Triclinic ZrPd3Te2Se6 from first principles

This crystal was modelled from PtPd3Te8 (C2/m) by replacing 75% of the Te by Se in an ordered pattern, then replacing Pt by Zr.

Method
VASP relaxed the cell in r2SCAN, with PBE PAW potentials (Se, Zr_sv, Pd, Te), a 450 eV cutoff, Gaussian smearing of 0.1 eV. A copy was also relaxed with PBEsol (VASP) and the machine-learned potential PET-OMAD-S.

Computing times, on virtual CPUs of a shared Intel Xeon server
Method | k-points | One run
r2SCAN (VASP) | 6×6×5 | 4.3 min on 16 CPUs
PBEsol (VASP) | 6×6×5 | 2.6 min on 8 CPUs
PET-OMAD-S | n/a | under 1 s on 1 CPU
One run is the wall time to compute the 12-atom cell from scratch, at fixed geometry with those k-points, plus any analysis of its bands, orbitals and charges, which differs between methods.

The density of states is a broadened average over interpolated bands, and can be 20% or more from the value at the Fermi level itself.

Structure
The crystal is triclinic (P1). Its primitive cell in POSCAR format:
ZrPd3Te2Se6
1.0
5.7928 -3.8779 0.0331
5.6494 3.7014 0.0436
-5.6405 0.0968 6.5216
Pd Te Se Zr
3 2 6 1
Direct
0.9878 0.0106 0.9949
0.9903 0.5114 0.49
0.4962 0.999 0.5016
0.0383 0.0436 0.3363
0.0341 0.538 0.8285
0.9374 0.9636 0.6605
0.4256 0.4481 0.6484
0.5571 0.5497 0.3552
0.9942 0.478 0.1659
0.5494 0.017 0.8278
0.4262 0.9643 0.1654
0.5636 0.4767 0.0255

Properties
Property | Method and value
Formation energy (eV/atom) | r2SCAN gives −0.555, PBEsol gives −0.507, PET-OMAD-S gives −0.499
Volume per atom (Å³) | r2SCAN gives 23.70, PBEsol gives 21.69, PET-OMAD-S gives 21.72
Bulk modulus (GPa) | PET-OMAD-S gives 49
Density of states within 0.4 eV of E_F (states/eV per atom) | r2SCAN gives 0.32, PBEsol gives 0.40

It has no band gap in r2SCAN, and the states at the Fermi level are mainly Se p and Pd d.

Stability
At 0 K, PET-OMAD-S finds no imaginary vibration in a supercell of 48 atoms.